Relaxed structures: Cs2HgSnS4

In Cs2HgSnS4, every Cs atom was replaced by K, Ag or Tl. Each began in the structure of Cs2HgSnS4, and the atoms and the lattice relaxed within its symmetry.

Cs2HgSnS4 (C2), relaxed in PBEsol (VASP):
{"group": "C2", "cell": {"a": 10.529, "b": 8.671, "c": 7.505, "beta": 132.57}, "sites": [["Cs", "2a", 0, 0.9976, 0], ["Cs", "2b", 0, 0.8077, 0.5], ["Hg", "2a", 0, 0.5019, 0], ["S", "4c", 0.1467, 0.4624, 0.4194], ["S", "4c", 0.2227, 0.1703, 0.8716], ["Sn", "2b", 0, 0.299, 0.5]]}

Cs2HgSnS4 (C2), relaxed in HSE06 (VASP):
{"group": "C2", "cell": {"a": 10.681, "b": 8.984, "c": 7.438, "beta": 131.71}, "sites": [["Cs", "2a", 0, 0.9931, 0], ["Cs", "2b", 0, 0.8082, 0.5], ["Hg", "2a", 0, 0.4883, 0], ["S", "4c", 0.1402, 0.465, 0.4164], ["S", "4c", 0.2151, 0.1757, 0.8622], ["Sn", "2b", 0, 0.3006, 0.5]]}

K2HgSnS4 (C2), relaxed in PBEsol (VASP):
{"group": "C2", "cell": {"a": 9.837, "b": 8.397, "c": 7.171, "beta": 131.91}, "sites": [["Hg", "2a", 0, 0.5046, 0], ["K", "2a", 0, 0.9755, 0], ["K", "2b", 0, 0.7973, 0.5], ["S", "4c", 0.1715, 0.4724, 0.4442], ["S", "4c", 0.2167, 0.1738, 0.8957], ["Sn", "2b", 0, 0.3018, 0.5]]}

K2HgSnS4 (C2), relaxed in HSE06 (VASP) (doubtful: it relaxed to a cell whose proportions differ from the given one's by over 8%):
{"group": "C2", "cell": {"a": 9.704, "b": 8.986, "c": 7.127, "beta": 131.33}, "sites": [["Hg", "2a", 0, 0.5126, 0], ["K", "2a", 0, 0.9913, 0], ["K", "2b", 0, 0.7729, 0.5], ["S", "4c", 0.1721, 0.4605, 0.4416], ["S", "4c", 0.2208, 0.1859, 0.8946], ["Sn", "2b", 0, 0.302, 0.5]]}

Tl2HgSnS4 (C2), relaxed in PBEsol (VASP):
{"group": "C2", "cell": {"a": 9.996, "b": 7.976, "c": 6.793, "beta": 129.81}, "sites": [["Hg", "2a", 0, 0.4897, 0], ["S", "4c", 0.1726, 0.4959, 0.4544], ["S", "4c", 0.1869, 0.163, 0.8978], ["Sn", "2b", 0, 0.3066, 0.5], ["Tl", "2a", 0, 0.9355, 0], ["Tl", "2b", 0, 0.8219, 0.5]]}

Tl2HgSnS4 (C2), held on the lattice of Cs2HgSnS4, relaxed in r2SCAN (VASP):
{"group": "C2", "cell": {"a": 10.715, "b": 8.826, "c": 7.467, "beta": 131.81}, "sites": [["Hg", "2a", 0, 0.4918, 0], ["S", "4c", 0.1456, 0.4766, 0.426], ["S", "4c", 0.2021, 0.1715, 0.8699], ["Sn", "2b", 0, 0.3028, 0.5], ["Tl", "2a", 0, 0.9984, 0], ["Tl", "2b", 0, 0.7824, 0.5]]}

Tl2HgSnS4 (C2), held on the lattice of Cs2HgSnS4, relaxed in PBEsol (VASP):
{"group": "C2", "cell": {"a": 10.527, "b": 8.673, "c": 7.504, "beta": 132.56}, "sites": [["Hg", "2a", 0, 0.5221, 0], ["S", "4c", 0.1517, 0.4749, 0.4325], ["S", "4c", 0.2158, 0.1715, 0.8791], ["Sn", "2b", 0, 0.3033, 0.5], ["Tl", "2a", 0, 0.9884, 0], ["Tl", "2b", 0, 0.7649, 0.5]]}

Tl2HgSnS4 (C2), held on the lattice of Cs2HgSnS4, relaxed in HSE06 (VASP):
{"group": "C2", "cell": {"a": 10.679, "b": 8.99, "c": 7.437, "beta": 131.71}, "sites": [["Hg", "2a", 0, 0.4954, 0], ["S", "4c", 0.1427, 0.4751, 0.4241], ["S", "4c", 0.204, 0.1764, 0.8692], ["Sn", "2b", 0, 0.3029, 0.5], ["Tl", "2a", 0, 0.0066, 0], ["Tl", "2b", 0, 0.7635, 0.5]]}
